Relaxed structures: Fe3Co2Ni

Biaxial strain was applied to Fe3Co2Ni in the (010) plane. Positive strain is tensile. Indices refer to the conventional cell of the ordered crystal (Cmmm). On the cubic axes of the simpler crystal in which Co and Ni aren't told apart, (010) is of the type {110}. The atoms and the rest of the lattice relaxed, so that the only stress is the imposed one.

Fe3Co2Ni (Cmmm), -0.75% biaxial strain in the (010) plane, spin-polarized, relaxed in PBE (VASP):
{"group": "Cmmm", "cell": {"a": 3.878, "b": 11.812, "c": 2.982}, "sites": [["Co", "4j", 0, 0.3357, 0.5], ["Fe", "2b", 0, 0.5, 0], ["Fe", "4i", 0, 0.1681, 0], ["Ni", "2d", 0, 0, 0.5]]}

Fe3Co2Ni (Cmmm), +0.75% biaxial strain in the (010) plane, spin-polarized, relaxed in PBE (VASP):
{"group": "Cmmm", "cell": {"a": 3.937, "b": 11.652, "c": 3.027}, "sites": [["Co", "4j", 0, 0.3355, 0.5], ["Fe", "2b", 0, 0.5, 0], ["Fe", "4i", 0, 0.1679, 0], ["Ni", "2d", 0, 0, 0.5]]}

Fe3Co2Ni (Cmmm), +1.5% biaxial strain in the (010) plane, spin-polarized, relaxed in PBE (VASP):
{"group": "Cmmm", "cell": {"a": 3.966, "b": 11.571, "c": 3.05}, "sites": [["Co", "4j", 0, 0.3354, 0.5], ["Fe", "2b", 0, 0.5, 0], ["Fe", "4i", 0, 0.1678, 0], ["Ni", "2d", 0, 0, 0.5]]}

Fe3Co2Ni (Cmmm), +1.5% biaxial strain in the (010) plane, other dimensions held, spin-polarized, relaxed in PBE (VASP):
{"group": "Cmmm", "cell": {"a": 3.966, "b": 11.732, "c": 3.05}, "sites": [["Co", "4j", 0, 0.3355, 0.5], ["Fe", "2b", 0, 0.5, 0], ["Fe", "4i", 0, 0.1679, 0], ["Ni", "2d", 0, 0, 0.5]]}
